Relaxed structures: SrTiO3

The amount of N in SrTiO3 was varied, by putting it in place of one O atom (6-fold site) in cells of 40 and 10 atoms. In each cell the atoms and the lattice relaxed.

N substituting for O (6-fold site) in SrTiO3 (I4/mcm), 4.17% N, spin-polarized, relaxed in LDA (Quantum ESPRESSO):
{"group": "I422", "cell": {"a": 7.694, "c": 15.554}, "sites": [["N", "2b", 0, 0, 0.5], ["O", "2a", 0, 0, 0], ["O", "4c", 0, 0.5, 0], ["O", "4d", 0, 0.5, 0.25], ["O", "4e", 0, 0, 0.2479], ["O", "16k", 0.0278, 0.2505, 0.8755], ["O", "16k", 0.0283, 0.2505, 0.3742], ["Sr", "8g", 0.2473, 0.2473, 0], ["Sr", "8j", 0.249, 0.251, 0.75], ["Ti", "4e", 0, 0, 0.1258], ["Ti", "4e", 0, 0, 0.3759], ["Ti", "8f", 0, 0.5, 0.1249]]}

N substituting for O (6-fold site) in SrTiO3 (I4/mcm), 16.7% N, spin-polarized, relaxed in LDA (Quantum ESPRESSO):
10
Lattice="-5.4513 0 0 0 -5.4513 0 -2.7256 -2.7256 3.9243" pbc="T T T"
Ti -5.451 -5.451 0.009
O -1.512 -4.238 0.001
O -4.238 -3.939 0.001
O -1.213 -1.512 0.001
O -3.939 -1.213 0.001
O -5.451 -5.451 1.963
Sr -2.726 -5.451 1.961
Sr -5.451 -2.726 1.961
N -2.726 -2.726 1.963
Ti -5.451 -5.451 3.913
